Ca2GeS4 (Fddd)

The starting structure is a calculated one from the Alexandria database (agm006000008).

How was it computed?
The geometry is from HSE06 (our DFT code, 420 eV cutoff) under symmetry constraints. Single-point runs followed with the hybrid HISS+SOC (our DFT code). Values from r2SCAN (our DFT code) follow a separate relaxation.

Computing times, on virtual CPUs of a shared AMD EPYC server
Method | k-points | One run
HSE06 (our DFT code) | 4×4×4 | 1.8 min on 4 CPUs
HSE06 (VASP) | 2×2×2 | not given
r2SCAN (our DFT code) | 4×4×4 | 79 s on 1 CPU
TM (VASP) | 4×4×4 | not given
r2SCAN+rVV10+SOC (our DFT code) | 4×4×4 | 3.7 min on 2 CPUs
HISS+SOC (our DFT code) | 2×2×2 | 4.9 min on 2 CPUs
One run is the wall time to compute the 14-atom cell from scratch, at fixed geometry with those k-points, plus any analysis of its bands, orbitals and charges, which differs between methods. Semilocal runs correct the energies, forces and stresses of HSE06 (VASP) and HISS+SOC (our DFT code) for a coarse k-mesh, and a single run's time leaves them out.

The formation energy's elemental references include the S8 molecule. HISS is a doubly range-separated hybrid on PBE, with exact exchange only at middle range.

Where are the atoms?
The crystal is orthorhombic (Fddd). Its primitive cell in POSCAR format:
Ca2GeS4
1.0
0 6.1267 7.5611
3.7916 0 7.5611
3.7916 6.1267 0
S Ca Ge
8 4 2
Direct
0.2945 0.8573 0.475
0.9555 0.3927 0.775
0.8573 0.2945 0.3731
0.3927 0.9555 0.8769
0.3731 0.475 0.8573
0.8769 0.775 0.3927
0.475 0.3731 0.2945
0.775 0.8769 0.9555
0.052 0.448 0.052
0.198 0.802 0.198
0.448 0.052 0.448
0.802 0.198 0.802
0.75 0.75 0.75
0.5 0.5 0.5

Ca has 6 S at 2.82 to 2.96 Å; Ge has 4 S at 2.21 Å.

What does the calculation predict?
Property | HSE06 | r2SCAN | HISS+SOC
Band gap (eV) | 3.18 | 2.45 | 3.67
Formation energy (eV/atom) | −1.486 | −1.576 | n/a
Volume per atom (Å³) | 25.09 | 25.02 | n/a
Harmonic-mean electron mass (m_e) | n/a | 0.608 | 0.588
Harmonic-mean hole mass (m_e) | n/a | 0.89 | 0.86

In HSE06 the gap is nearly direct; the conduction edge is mainly Ge s, S p and Ca d.

What is known of its stability?
At 0 K, PBEsol in our DFT code finds no imaginary vibration at the zone centre.